Relaxed structures: Zr2Co

In Zr2Co, every Zr atom was replaced by Ti, Mo or Hf. Each began in the structure of Zr2Co, and the atoms and the lattice relaxed within its symmetry.

Zr2Co (I4/mcm), relaxed in BEEF-vdW (VASP):
{"group": "I4/mcm", "cell": {"a": 6.344, "c": 5.52}, "sites": [["Co", "4a", 0, 0, 0.25], ["Zr", "8h", 0.171, 0.329, 0]]}

Ti2Co (I4/mcm), relaxed in BEEF-vdW (VASP):
{"group": "I4/mcm", "cell": {"a": 5.873, "c": 5.177}, "sites": [["Co", "4a", 0, 0, 0.25], ["Ti", "8h", 0.1713, 0.3287, 0]]}

Mo2Co (I4/mcm), relaxed in BEEF-vdW (VASP):
{"group": "I4/mcm", "cell": {"a": 5.948, "c": 4.791}, "sites": [["Co", "4a", 0, 0, 0.25], ["Mo", "8h", 0.1555, 0.3445, 0.5]]}

Hf2Co (I4/mcm), relaxed in LDA (VASP):
{"group": "I4/mcm", "cell": {"a": 6.11, "c": 5.373}, "sites": [["Co", "4a", 0, 0, 0.25], ["Hf", "8h", 0.1741, 0.3259, 0]]}

Hf2Co (I4/mcm), relaxed in BEEF-vdW (VASP):
{"group": "I4/mcm", "cell": {"a": 6.26, "c": 5.522}, "sites": [["Co", "4a", 0, 0, 0.25], ["Hf", "8h", 0.1744, 0.3256, 0]]}

Ti2Co (I4/mcm), held on the lattice of Zr2Co, relaxed in BEEF-vdW (VASP):
{"group": "I4/mcm", "cell": {"a": 6.344, "c": 5.52}, "sites": [["Co", "4a", 0, 0, 0.25], ["Ti", "8h", 0.1819, 0.3181, 0]]}
